Relaxed structures: InGa3Se4

In InGa3Se4, every Se atom was replaced by S or Te. Each began in the structure of InGa3Se4, and the atoms and the lattice relaxed within its symmetry.

InGa3S4 (P3m1), relaxed in PBE+D3(BJ) (GPAW):
{"group": "P3m1", "cell": {"a": 3.666, "c": 15.67}, "sites": [["Ga", "1a", 0, 0, 0.3385], ["Ga", "1c", "2/3", "1/3", 0.6704], ["Ga", "1c", "2/3", "1/3", 0.8273], ["In", "1a", 0, 0, 0.1714], ["S", "1a", 0, 0, 0.602], ["S", "1a", 0, 0, 0.8954], ["S", "1c", "2/3", "1/3", 0.0881], ["S", "1c", "2/3", "1/3", 0.407]]}

InGa3S4 (P3m1), held on the lattice of InGa3Se4, relaxed in PBE+D3(BJ) (GPAW):
{"group": "P3m1", "cell": {"a": 3.833, "c": 16.191}, "sites": [["Ga", "1a", 0, 0, 0.3355], ["Ga", "1c", "2/3", "1/3", 0.6728], ["Ga", "1c", "2/3", "1/3", 0.8258], ["In", "1a", 0, 0, 0.1724], ["S", "1a", 0, 0, 0.6113], ["S", "1a", 0, 0, 0.8872], ["S", "1c", "2/3", "1/3", 0.0973], ["S", "1c", "2/3", "1/3", 0.3976]]}
